Relaxed structures: MgZnO2

Biaxial strain was applied to MgZnO2 in the (0001) plane. Positive strain is tensile. Indices refer to the conventional cell of the ordered crystal (P3m1). On the cubic axes of the simpler crystal in which Mg and Zn aren't told apart, (0001) is of the type {111}. The atoms and the rest of the lattice relaxed, so that the only stress is the imposed one.

MgZnO2 (P3m1), -1.5% biaxial strain in the (0001) plane, relaxed in PBEsol (VASP):
{"group": "P3m1", "cell": {"a": 3.182, "c": 15.954}, "sites": [["Mg", "1a", 0, 0, 0.0001], ["Mg", "1b", "1/3", "2/3", 0.8333], ["Mg", "1c", "2/3", "1/3", 0.6663], ["O", "1a", 0, 0, 0.1235], ["O", "1a", 0, 0, 0.6253], ["O", "1b", "1/3", "2/3", 0.4581], ["O", "1b", "1/3", "2/3", 0.9569], ["O", "1c", "2/3", "1/3", 0.2913], ["O", "1c", "2/3", "1/3", 0.79], ["Zn", "1a", 0, 0, 0.5023], ["Zn", "1b", "1/3", "2/3", 0.3349], ["Zn", "1c", "2/3", "1/3", 0.1682]]}

MgZnO2 (P3m1), +1.5% biaxial strain in the (0001) plane, relaxed in PBEsol (VASP):
{"group": "P3m1", "cell": {"a": 3.279, "c": 15.602}, "sites": [["Mg", "1a", 0, 0, 0.9992], ["Mg", "1b", "1/3", "2/3", 0.8317], ["Mg", "1c", "2/3", "1/3", 0.664], ["O", "1a", 0, 0, 0.1263], ["O", "1a", 0, 0, 0.6263], ["O", "1b", "1/3", "2/3", 0.4597], ["O", "1b", "1/3", "2/3", 0.959], ["O", "1c", "2/3", "1/3", 0.2936], ["O", "1c", "2/3", "1/3", 0.7913], ["Zn", "1a", 0, 0, 0.4995], ["Zn", "1b", "1/3", "2/3", 0.3327], ["Zn", "1c", "2/3", "1/3", 0.1667]]}

MgZnO2 (P3m1), +3% biaxial strain in the (0001) plane, relaxed in PBEsol (VASP):
{"group": "P3m1", "cell": {"a": 3.327, "c": 15.434}, "sites": [["Mg", "1a", 0, 0, 0.9988], ["Mg", "1b", "1/3", "2/3", 0.831], ["Mg", "1c", "2/3", "1/3", 0.6629], ["O", "1a", 0, 0, 0.1275], ["O", "1a", 0, 0, 0.6268], ["O", "1b", "1/3", "2/3", 0.4605], ["O", "1b", "1/3", "2/3", 0.9599], ["O", "1c", "2/3", "1/3", 0.2946], ["O", "1c", "2/3", "1/3", 0.7919], ["Zn", "1a", 0, 0, 0.4984], ["Zn", "1b", "1/3", "2/3", 0.3317], ["Zn", "1c", "2/3", "1/3", 0.1661]]}

MgZnO2 (P3m1), +3% biaxial strain in the (0001) plane, other dimensions held, relaxed in PBEsol (VASP):
{"group": "P3m1", "cell": {"a": 3.327, "c": 15.777}, "sites": [["Mg", "1a", 0, 0, 0.9995], ["Mg", "1b", "1/3", "2/3", 0.8317], ["Mg", "1c", "2/3", "1/3", 0.6636], ["O", "1a", 0, 0, 0.1267], ["O", "1a", 0, 0, 0.6259], ["O", "1b", "1/3", "2/3", 0.4596], ["O", "1b", "1/3", "2/3", 0.9591], ["O", "1c", "2/3", "1/3", 0.2938], ["O", "1c", "2/3", "1/3", 0.7911], ["Zn", "1a", 0, 0, 0.4992], ["Zn", "1b", "1/3", "2/3", 0.3327], ["Zn", "1c", "2/3", "1/3", 0.1671]]}
